Relaxed structures: Sc4GaN5

In Sc4GaN5, every Sc atom was replaced by Y or In. Each began in the structure of Sc4GaN5, and the atoms and the lattice relaxed within its symmetry.

Sc4GaN5 (C2/m), relaxed in HSE06:
{"group": "C2/m", "cell": {"a": 10.378, "b": 3.141, "c": 7.675, "beta": 118.98}, "sites": [["Ga", "2b", 0, 0.5, 0], ["N", "2d", 0, 0.5, 0.5], ["N", "4i", 0.0973, 0, 0.9037], ["N", "4i", 0.2004, 0.5, 0.2985], ["Sc", "4i", 0.0992, 0, 0.396], ["Sc", "4i", 0.2012, 0.5, 0.8019]]}

Sc4GaN5 (C2/m), relaxed in r2SCAN:
{"group": "C2/m", "cell": {"a": 10.398, "b": 3.147, "c": 7.691, "beta": 118.9}, "sites": [["Ga", "2b", 0, 0.5, 0], ["N", "2d", 0, 0.5, 0.5], ["N", "4i", 0.097, 0, 0.9039], ["N", "4i", 0.2009, 0.5, 0.2988], ["Sc", "4i", 0.0995, 0, 0.3963], ["Sc", "4i", 0.2008, 0.5, 0.8017]]}

Sc4GaN5 (C2/m), relaxed in HISS:
{"group": "C2/m", "cell": {"a": 10.351, "b": 3.131, "c": 7.655, "beta": 119.03}, "sites": [["Ga", "2b", 0, 0.5, 0], ["N", "2d", 0, 0.5, 0.5], ["N", "4i", 0.097, 0, 0.9042], ["N", "4i", 0.1997, 0.5, 0.2975], ["Sc", "4i", 0.099, 0, 0.3955], ["Sc", "4i", 0.2015, 0.5, 0.8022]]}

Y4GaN5 (C2/m), unstable to distortion according to a learned potential, relaxed in PBEsol:
{"group": "C2/m", "cell": {"a": 11.095, "b": 3.356, "c": 8.202, "beta": 118.1}, "sites": [["Ga", "2b", 0, 0.5, 0], ["N", "2d", 0, 0.5, 0.5], ["N", "4i", 0.0928, 0, 0.9087], ["N", "4i", 0.2054, 0.5, 0.3009], ["Y", "4i", 0.0995, 0, 0.3925], ["Y", "4i", 0.2, 0.5, 0.8026]]}

Y4GaN5 (C2/m), unstable to distortion according to a learned potential, relaxed in r2SCAN:
{"group": "C2/m", "cell": {"a": 11.173, "b": 3.377, "c": 8.266, "beta": 118.23}, "sites": [["Ga", "2b", 0, 0.5, 0], ["N", "2d", 0, 0.5, 0.5], ["N", "4i", 0.0926, 0, 0.9091], ["N", "4i", 0.2041, 0.5, 0.2994], ["Y", "4i", 0.0987, 0, 0.3916], ["Y", "4i", 0.2013, 0.5, 0.8029]]}

Y4GaN5 (C2/m), unstable to distortion according to a learned potential, relaxed in HISS:
{"group": "C2/m", "cell": {"a": 11.112, "b": 3.358, "c": 8.226, "beta": 118.46}, "sites": [["Ga", "2b", 0, 0.5, 0], ["N", "2d", 0, 0.5, 0.5], ["N", "4i", 0.0922, 0, 0.9096], ["N", "4i", 0.2016, 0.5, 0.2963], ["Y", "4i", 0.098, 0, 0.3907], ["Y", "4i", 0.2024, 0.5, 0.8035]]}

In4GaN5 (C2/m), unstable to distortion according to a learned potential, relaxed in PBEsol:
{"group": "C2/m", "cell": {"a": 10.727, "b": 3.229, "c": 7.931, "beta": 119.51}, "sites": [["Ga", "2b", 0, 0.5, 0], ["In", "4i", 0.0988, 0, 0.3943], ["In", "4i", 0.2018, 0.5, 0.8038], ["N", "2d", 0, 0.5, 0.5], ["N", "4i", 0.0939, 0, 0.9091], ["N", "4i", 0.1923, 0.5, 0.2878]]}

In4GaN5 (C2/m), unstable to distortion according to a learned potential, relaxed in r2SCAN:
{"group": "C2/m", "cell": {"a": 10.741, "b": 3.233, "c": 7.941, "beta": 119.51}, "sites": [["Ga", "2b", 0, 0.5, 0], ["In", "4i", 0.0986, 0, 0.394], ["In", "4i", 0.2021, 0.5, 0.8037], ["N", "2d", 0, 0.5, 0.5], ["N", "4i", 0.094, 0, 0.9089], ["N", "4i", 0.1925, 0.5, 0.2882]]}

In4GaN5 (C2/m), unstable to distortion according to a learned potential, relaxed in HISS:
{"group": "C2/m", "cell": {"a": 10.625, "b": 3.198, "c": 7.855, "beta": 119.48}, "sites": [["Ga", "2b", 0, 0.5, 0], ["In", "4i", 0.0984, 0, 0.3937], ["In", "4i", 0.2022, 0.5, 0.8036], ["N", "2d", 0, 0.5, 0.5], ["N", "4i", 0.0944, 0, 0.9086], ["N", "4i", 0.193, 0.5, 0.2888]]}

In4GaN5 (C2/m), held on the lattice of Sc4GaN5, relaxed in HSE06:
{"group": "C2/m", "cell": {"a": 10.378, "b": 3.141, "c": 7.675, "beta": 118.97}, "sites": [["Ga", "2b", 0, 0.5, 0], ["In", "4i", 0.1, 0, 0.3959], ["In", "4i", 0.2004, 0.5, 0.8039], ["N", "2d", 0, 0.5, 0.5], ["N", "4i", 0.0932, 0, 0.9086], ["N", "4i", 0.1938, 0.5, 0.2885]]}

In4GaN5 (C2/m), held on the lattice of Sc4GaN5, relaxed in PBEsol:
{"group": "C2/m", "cell": {"a": 10.335, "b": 3.131, "c": 7.644, "beta": 118.82}, "sites": [["Ga", "2b", 0, 0.5, 0], ["In", "4i", 0.1005, 0, 0.3965], ["In", "4i", 0.1998, 0.5, 0.8042], ["N", "2d", 0, 0.5, 0.5], ["N", "4i", 0.0926, 0, 0.9088], ["N", "4i", 0.1936, 0.5, 0.2877]]}

In4GaN5 (C2/m), held on the lattice of Sc4GaN5, relaxed in r2SCAN:
{"group": "C2/m", "cell": {"a": 10.398, "b": 3.147, "c": 7.691, "beta": 118.9}, "sites": [["Ga", "2b", 0, 0.5, 0], ["In", "4i", 0.1001, 0, 0.396], ["In", "4i", 0.2003, 0.5, 0.804], ["N", "2d", 0, 0.5, 0.5], ["N", "4i", 0.093, 0, 0.9087], ["N", "4i", 0.1937, 0.5, 0.2882]]}

In4GaN5 (C2/m), held on the lattice of Sc4GaN5, relaxed in HISS:
{"group": "C2/m", "cell": {"a": 10.351, "b": 3.131, "c": 7.655, "beta": 119.02}, "sites": [["Ga", "2b", 0, 0.5, 0], ["In", "4i", 0.0997, 0, 0.3955], ["In", "4i", 0.2007, 0.5, 0.8038], ["N", "2d", 0, 0.5, 0.5], ["N", "4i", 0.0935, 0, 0.9085], ["N", "4i", 0.1939, 0.5, 0.2888]]}
